Relaxed structures: Hf3NbO8

One point defect at a time was put into Hf3NbO8: O vacancy (site 4 of 6); H interstitial; F interstitial. The perfect cell has 24 atoms. Its lattice was held, and the atoms relaxed.

A neutral O vacancy (site 4 of 6) in Hf3NbO8 (Pmm2), 24-atom cell, relaxed in PBE (VASP):
23
Lattice="-3.5868 0 -5.1988 3.5868 0 -5.1988 0 -7.1622 0" pbc="T T T"
Hf -0.015 -3.581 -10.346
O -0.027 -5.396 -9.385
O -0.027 -1.766 -9.385
Hf -1.793 -5.422 -7.766
Hf -1.793 -1.74 -7.766
O 0.031 -5.511 -6.774
O 0.031 -1.651 -6.774
O -1.793 -3.581 -6.242
O 1.793 -3.581 -6.24
O -1.793 0 -6.231
Nb 0.265 0 -5.32
Nb 3.322 0 -5.32
Hf 0.015 -3.581 -5.147
O 0.027 -5.396 -4.186
O 0.027 -1.766 -4.186
O -1.793 -3.581 -3.683
O 1.793 0 -3.75
O 1.793 -3.581 -3.586
O -1.793 0 -3.356
Hf -1.793 -5.352 -2.615
Hf -1.793 -1.81 -2.615
O -0.031 -5.511 -1.575
O -0.031 -1.651 -1.575

A neutral H interstitial in Hf3NbO8 (Pmm2), 24-atom cell, relaxed in PBE (VASP):
25
Lattice="-3.5868 0 -5.1988 3.5868 0 -5.1988 0 -7.1622 0" pbc="T T T"
Hf -0.02 -3.755 -10.241
O -0.046 -5.572 -9.309
O -0.147 -1.81 -9.275
Hf -1.808 -1.921 -7.758
Hf -1.773 -5.402 -7.72
Hf 1.746 -1.882 -7.71
O 0.082 -4.939 -6.883
O -0.036 -1.722 -6.671
O -1.899 -3.543 -6.211
O 1.886 -3.391 -6.156
O 1.695 -7.028 -6.014
O -1.519 -6.602 -5.989
H -1.971 -1.378 -5.327
Hf -0.021 -3.653 -5.232
Nb -3.26 -0.16 -5.23
Nb 0.088 -0.139 -4.98
O -0.017 -5.409 -4.149
O 0.04 -1.905 -4.083
O 1.809 -3.667 -3.624
O -1.836 -3.625 -3.617
O -1.81 -0.068 -3.505
O 1.517 -0.056 -3.362
Hf -1.759 -5.429 -2.55
O -0.031 -1.473 -1.604
O -0.026 -5.382 -1.486

A neutral F interstitial in Hf3NbO8 (Pmm2), 24-atom cell, relaxed in PBE (VASP):
25
Lattice="-3.5868 0 -5.1988 3.5868 0 -5.1988 0 -7.1622 0" pbc="T T T"
O -0.066 -1.659 -9.564
O 0.173 -5.365 -9.352
Hf -1.614 -5.279 -7.693
Hf 1.737 -1.706 -7.703
F 0.033 -0.267 -7.607
O -0.086 -2.458 -7.047
O 0.2 -5.302 -6.675
O 1.956 -3.588 -6.306
O -1.749 -7.139 -6.106
O -1.822 -3.914 -6.136
O 1.899 -0.24 -6.103
Nb -3.519 -7.031 -5.261
Hf 0.072 -3.526 -5.304
Nb 0.072 -6.969 -5.15
Hf -3.533 -3.491 -5.231
O 0.349 -1.679 -4.489
O -0.139 -5.269 -4.214
O 1.608 -6.928 -3.673
O 1.838 -3.617 -3.683
O -1.685 -3.376 -3.699
O -1.452 -0.019 -3.632
Hf 1.856 -1.651 -2.831
Hf -1.673 -5.21 -2.721
O 0.145 -1.867 -1.75
O 0.021 -5.556 -1.629
